Relaxed structures: VO2

In VO2, one V atom in 8 was replaced by Ru, In or W. All runs used one cell of 24 atoms, in which the atoms and the lattice relaxed.

In substituting for V in VO2 (P42/mnm), 1 in 8, spin-polarized, relaxed in PBE (VASP):
{"group": "Immm", "cell": {"a": 6.498, "b": 6.555, "c": 11.663}, "sites": [["In", "2a", 0, 0, 0], ["O", "4g", 0, 0.321, 0], ["O", "4h", 0, 0.3048, 0.5], ["O", "8l", 0, 0.297, 0.2417], ["O", "8m", 0.197, 0, 0.3775], ["O", "8m", 0.2154, 0, 0.1426], ["V", "2c", 0, 0, 0.5], ["V", "4i", 0, 0, 0.257], ["V", "4j", 0, 0.5, 0.1303], ["V", "4j", 0, 0.5, 0.3755]]}
